Computed properties of Ba4NiAu (C2/m)

Ba4NiAu was derived from Ba4PtPd (C2/m) by replacing Pd by Au, then replacing Pt by Ni.

The geometry is from r2SCAN (our DFT code, 500 eV cutoff) under symmetry constraints. Values from the hybrid HSE06 (our DFT code), PBEsol (our DFT code) and the machine-learned potential MACE-MPA-0 follow a separate relaxation.

Computing times, on virtual CPUs of a shared AMD EPYC server
Method | k-points | One run
r2SCAN (our DFT code) | 8×5×8 | 1.9 min on 1 CPU
PBEsol (our DFT code) | 8×5×8 | 80 s on 1 CPU
r2SCAN (our DFT code, second run) | 8×5×8 | 96 s on 1 CPU
HSE06 (our DFT code) | 7×4×7 | 56 s on 8 CPUs
MACE-MPA-0 | n/a | under 1 s on 1 CPU
One run is the wall time to compute the 6-atom cell from scratch, at fixed geometry with those k-points, plus any analysis of its bands, orbitals and charges, which differs between methods.

The properties listed below are for a state with no moment on Ni. HSE06 tends to make a metal's bands too wide and its moments too large, so a GGA is often nearer to measurement. The density of states is a broadened average over interpolated bands, and can be 20% or more from the value at the Fermi level itself.

{"space_group": "C2/m (No. 12)", "abc_angstrom": [17.119, 4.603, 8.068], "angles": [90, 117.14, 90], "sites": [["Au", "2a", 0, 0, 0], ["Ba", "4i", 0.1124, 0, 0.7639], ["Ba", "4i", 0.6127, 0, 0.2932], ["Ni", "2d", 0, 0.5, 0.5]]}

At 0 K, PBEsol finds no imaginary vibration at the zone centre.

Property | r2SCAN | HSE06 | PBEsol | MACE-MPA-0
Formation energy (eV/atom) | −0.234 | −0.233 | −0.209 | −0.230
Volume per atom (Å³) | 47.14 | 47.91 | 43.47 | 47.57
Bulk modulus (GPa) | 13 | n/a | 13 | 11
Density of states at E_F (states/eV per atom) | 0.72 | 0.66 | 0.73 | n/a
Shear modulus (GPa) | 6 | n/a | 6 | 6
Debye temperature from elasticity (K) | 101 | n/a | 105 | 104
Highest phonon at Γ (cm⁻¹) | n/a | 105 | 112 | 105

It has no band gap in r2SCAN, and the states at the Fermi level are mainly Ba s and Ba d. It has none in HSE06 either. Local-orbital LDA in the program SIESTA disagrees on the volume per atom, giving 39.42 Å³.